Relaxed structures: Fe

In pure Fe, one Fe atom in 36 was replaced by Co, Ni or Mo. All runs used one cell of 36 atoms, in which the atoms and the lattice relaxed.

Co substituting for Fe in Fe (P63/mmc), 1 in 36, spin-polarized, relaxed in r2SCAN (doubtful: the cells may be in different spin or electronic states, so their differences needn't come from the stated change):
{"group": "P-6m2", "cell": {"a": 7.563, "c": 8.776}, "sites": [["Co", "1a", 0, 0, 0], ["Fe", "1b", 0, 0, 0.5], ["Fe", "1c", "1/3", "2/3", 0], ["Fe", "1d", "1/3", "2/3", 0.5], ["Fe", "1e", "2/3", "1/3", 0], ["Fe", "1f", "2/3", "1/3", 0.5], ["Fe", "6l", 0.3321, 0.0006, 0], ["Fe", "6m", 0.0016, 0.3325, 0.5], ["Fe", "6n", 0.1095, 0.5548, 0.2504], ["Fe", "6n", 0.1105, 0.2211, 0.2483], ["Fe", "6n", 0.4454, 0.2227, 0.2509]]}

Co substituting for Fe in Fe (P63/mmc), 1 in 36, spin-polarized, relaxed in PBEsol (doubtful):
{"group": "P-6m2", "cell": {"a": 7.286, "c": 7.698}, "sites": [["Co", "1a", 0, 0, 0], ["Fe", "1b", 0, 0, 0.5], ["Fe", "1c", "1/3", "2/3", 0], ["Fe", "1d", "1/3", "2/3", 0.5], ["Fe", "1e", "2/3", "1/3", 0], ["Fe", "1f", "2/3", "1/3", 0.5], ["Fe", "6l", 0.0002, 0.3341, 0], ["Fe", "6m", 0.0003, 0.3335, 0.5], ["Fe", "6n", 0.1106, 0.5553, 0.2501], ["Fe", "6n", 0.1113, 0.2226, 0.2508], ["Fe", "6n", 0.4443, 0.2221, 0.2502]]}

Co substituting for Fe in Fe (P63/mmc), 1 in 36, spin-polarized, relaxed in r2SCAN+rVV10 (doubtful: the cells may be in different spin or electronic states, so their differences needn't come from the stated change):
{"group": "P-6m2", "cell": {"a": 7.538, "c": 8.736}, "sites": [["Co", "1a", 0, 0, 0], ["Fe", "1b", 0, 0, 0.5], ["Fe", "1c", "1/3", "2/3", 0], ["Fe", "1d", "1/3", "2/3", 0.5], ["Fe", "1e", "2/3", "1/3", 0], ["Fe", "1f", "2/3", "1/3", 0.5], ["Fe", "6l", 0.332, 0.0006, 0], ["Fe", "6m", 0.0015, 0.3324, 0.5], ["Fe", "6n", 0.1095, 0.5547, 0.2503], ["Fe", "6n", 0.1106, 0.2212, 0.2484], ["Fe", "6n", 0.4455, 0.2227, 0.2509]]}

Ni substituting for Fe in Fe (P63/mmc), 1 in 36, spin-polarized, relaxed in r2SCAN (doubtful: the cells may be in different spin or electronic states, so their differences needn't come from the stated change):
{"group": "P-6m2", "cell": {"a": 7.567, "c": 8.761}, "sites": [["Fe", "1b", 0, 0, 0.5], ["Fe", "1c", "1/3", "2/3", 0], ["Fe", "1d", "1/3", "2/3", 0.5], ["Fe", "1e", "2/3", "1/3", 0], ["Fe", "1f", "2/3", "1/3", 0.5], ["Fe", "6l", 0.3341, 0.0015, 0], ["Fe", "6m", 0.0016, 0.3317, 0.5], ["Fe", "6n", 0.1085, 0.5543, 0.2508], ["Fe", "6n", 0.1106, 0.2212, 0.2475], ["Fe", "6n", 0.4453, 0.2226, 0.2509], ["Ni", "1a", 0, 0, 0]]}

Ni substituting for Fe in Fe (P63/mmc), 1 in 36, spin-polarized, relaxed in PBEsol (doubtful):
{"group": "P-6m2", "cell": {"a": 7.291, "c": 7.715}, "sites": [["Fe", "1b", 0, 0, 0.5], ["Fe", "1c", "1/3", "2/3", 0], ["Fe", "1d", "1/3", "2/3", 0.5], ["Fe", "1e", "2/3", "1/3", 0], ["Fe", "1f", "2/3", "1/3", 0.5], ["Fe", "6l", 0.0002, 0.3357, 0], ["Fe", "6m", 0.0004, 0.3341, 0.5], ["Fe", "6n", 0.1105, 0.5552, 0.2503], ["Fe", "6n", 0.1118, 0.2235, 0.2523], ["Fe", "6n", 0.4441, 0.222, 0.2505], ["Ni", "1a", 0, 0, 0]]}

Ni substituting for Fe in Fe (P63/mmc), 1 in 36, spin-polarized, relaxed in r2SCAN+rVV10 (doubtful: the cells may be in different spin or electronic states, so their differences needn't come from the stated change):
{"group": "P-6m2", "cell": {"a": 7.541, "c": 8.723}, "sites": [["Fe", "1b", 0, 0, 0.5], ["Fe", "1c", "1/3", "2/3", 0], ["Fe", "1d", "1/3", "2/3", 0.5], ["Fe", "1e", "2/3", "1/3", 0], ["Fe", "1f", "2/3", "1/3", 0.5], ["Fe", "6l", 0.3342, 0.0016, 0], ["Fe", "6m", 0.0015, 0.3318, 0.5], ["Fe", "6n", 0.1086, 0.5543, 0.2507], ["Fe", "6n", 0.1106, 0.2211, 0.2474], ["Fe", "6n", 0.4452, 0.2226, 0.2509], ["Ni", "1a", 0, 0, 0]]}

Mo substituting for Fe in Fe (P63/mmc), 1 in 36, spin-polarized, relaxed in r2SCAN (doubtful):
{"group": "P-6m2", "cell": {"a": 7.597, "c": 8.808}, "sites": [["Fe", "1b", 0, 0, 0.5], ["Fe", "1c", "1/3", "2/3", 0], ["Fe", "1d", "1/3", "2/3", 0.5], ["Fe", "1e", "2/3", "1/3", 0], ["Fe", "1f", "2/3", "1/3", 0.5], ["Fe", "6l", 0.0005, 0.3396, 0], ["Fe", "6m", 0.0009, 0.3331, 0.5], ["Fe", "6n", 0.1107, 0.5553, 0.2507], ["Fe", "6n", 0.1135, 0.2269, 0.2528], ["Fe", "6n", 0.4434, 0.2217, 0.2494], ["Mo", "1a", 0, 0, 0]]}

Mo substituting for Fe in Fe (P63/mmc), 1 in 36, spin-polarized, relaxed in PBEsol (doubtful):
{"group": "P-6m2", "cell": {"a": 7.326, "c": 7.748}, "sites": [["Fe", "1b", 0, 0, 0.5], ["Fe", "1c", "1/3", "2/3", 0], ["Fe", "1d", "1/3", "2/3", 0.5], ["Fe", "1e", "2/3", "1/3", 0], ["Fe", "1f", "2/3", "1/3", 0.5], ["Fe", "6l", 0.3387, 0.0001, 0], ["Fe", "6m", 0.3362, 0.0023, 0.5], ["Fe", "6n", 0.1107, 0.5553, 0.251], ["Fe", "6n", 0.1138, 0.2276, 0.2563], ["Fe", "6n", 0.4431, 0.2215, 0.2494], ["Mo", "1a", 0, 0, 0]]}

Mo substituting for Fe in Fe (P63/mmc), 1 in 36, spin-polarized, relaxed in r2SCAN+rVV10 (doubtful):
{"group": "P-6m2", "cell": {"a": 7.572, "c": 8.769}, "sites": [["Fe", "1b", 0, 0, 0.5], ["Fe", "1c", "1/3", "2/3", 0], ["Fe", "1d", "1/3", "2/3", 0.5], ["Fe", "1e", "2/3", "1/3", 0], ["Fe", "1f", "2/3", "1/3", 0.5], ["Fe", "6l", 0.0005, 0.3396, 0], ["Fe", "6m", 0.0007, 0.333, 0.5], ["Fe", "6n", 0.1108, 0.5554, 0.2507], ["Fe", "6n", 0.1135, 0.2271, 0.2529], ["Fe", "6n", 0.4433, 0.2216, 0.2493], ["Mo", "1a", 0, 0, 0]]}
